Relaxed structures: Bi2Te2Se

One point defect at a time was put into a sheet of strained Bi2Te2Se: Te-on-Se antisite; Bi-on-Te antisite. The perfect cell has 35 atoms. Its lattice was held, and the atoms relaxed.

A sheet of Bi2Te2Se, under -1% of biaxial strain in its plane, relaxed in PBEsol (VASP):
35
Lattice="-10.5498 3.6546 0 2.11 -10.9637 0 0 0 20.2158" pbc="T T F"
Te -2.11 -8.527 6.463
Te -8.44 -4.873 6.463
Te -4.22 -4.873 6.463
Te 0 -4.873 6.463
Te -6.33 -1.218 6.463
Te -2.11 -1.218 6.463
Te -8.44 2.436 6.463
Bi 0 -9.746 8.246
Bi -6.33 -6.091 8.246
Bi -2.11 -6.091 8.246
Bi -8.44 -2.436 8.246
Bi -4.22 -2.436 8.246
Bi 0 -2.436 8.246
Bi -6.33 1.218 8.246
Se -4.22 -7.309 10.108
Se 0 -7.309 10.108
Se -6.33 -3.655 10.108
Se -2.11 -3.655 10.108
Se -8.44 0 10.108
Se -4.22 0 10.108
Se 0 0 10.108
Bi -2.11 -8.527 11.97
Bi -8.44 -4.873 11.97
Bi -4.22 -4.873 11.97
Bi 0 -4.873 11.97
Bi -6.33 -1.218 11.97
Bi -2.11 -1.218 11.97
Bi -8.44 2.436 11.97
Te 0 -9.746 13.753
Te -6.33 -6.091 13.753
Te -2.11 -6.091 13.753
Te -8.44 -2.436 13.753
Te -4.22 -2.436 13.753
Te 0 -2.436 13.753
Te -6.33 1.218 13.753

A neutral Te-on-Se antisite in a sheet of Bi2Te2Se, under -1% of biaxial strain in its plane, 35-atom cell, relaxed in PBEsol (VASP):
35
Lattice="-10.5498 3.6546 0 2.11 -10.9637 0 0 0 20.2158" pbc="T T F"
Te -2.191 -8.494 6.409
Te 0.011 -4.96 6.409
Te -8.435 -4.861 6.439
Te -4.15 -4.82 6.409
Te -2.122 -1.219 6.439
Te -8.433 2.426 6.439
Te -6.33 -1.218 6.467
Bi -0.055 -9.711 8.167
Bi -6.272 -6.061 8.167
Bi -2.11 -6.091 8.235
Bi -0.003 -2.502 8.167
Bi -8.434 -2.444 8.251
Bi -4.216 -2.427 8.251
Bi -6.34 1.217 8.251
Se -4.224 -7.312 10.108
Se 0.004 -7.311 10.108
Se -6.329 -3.659 10.108
Se -2.111 -3.65 10.108
Se -8.444 0.002 10.108
Se -4.216 0.003 10.108
Te 0 0 10.108
Bi -2.1 -8.526 11.965
Bi -4.224 -4.882 11.965
Bi -0.006 -4.865 11.965
Bi -8.437 -4.808 12.049
Bi -6.33 -1.218 11.981
Bi -2.168 -1.248 12.049
Bi -8.385 2.401 12.049
Te -2.11 -6.091 13.749
Te -0.007 -9.735 13.777
Te -6.317 -6.09 13.777
Te -4.29 -2.489 13.807
Te -0.005 -2.448 13.777
Te -8.451 -2.35 13.807
Te -6.249 1.184 13.807

A neutral Bi-on-Te antisite in a sheet of Bi2Te2Se, under -1% of biaxial strain in its plane, 35-atom cell, spin-polarized, relaxed in PBEsol (VASP):
35
Lattice="-10.5498 3.6546 0 2.11 -10.9637 0 0 0 20.2158" pbc="T T F"
Bi -8.44 -4.873 6.242
Te -2.1 -8.537 6.48
Te -4.236 -4.871 6.474
Te 0.007 -4.887 6.474
Te -6.343 -1.222 6.48
Te -2.101 -1.205 6.474
Te -8.437 2.45 6.48
Bi 0.063 -9.713 8.213
Bi -6.389 -6.053 8.213
Bi -8.443 -2.507 8.213
Bi -2.108 -6.097 8.256
Bi -4.226 -2.435 8.256
Bi 0.004 -2.432 8.256
Bi -6.33 1.218 8.281
Se -4.192 -7.326 10.137
Se -0.011 -7.315 10.116
Se -2.11 -3.655 10.114
Se -6.329 -3.642 10.116
Se -8.439 0.033 10.137
Se -4.248 -0.016 10.137
Se -10.54 3.648 10.116
Bi -2.125 -8.525 11.966
Bi -8.44 -4.873 11.994
Bi -4.227 -4.876 11.969
Bi 0.006 -4.878 11.969
Bi -6.32 -1.207 11.966
Bi -2.109 -1.211 11.969
Bi -8.435 2.422 11.966
Te 0.009 -9.755 13.764
Te -6.326 -6.078 13.764
Te -2.114 -6.084 13.75
Te -8.453 -2.44 13.764
Te -4.212 -2.436 13.75
Te -0.004 -2.444 13.75
Te -6.33 1.218 13.768
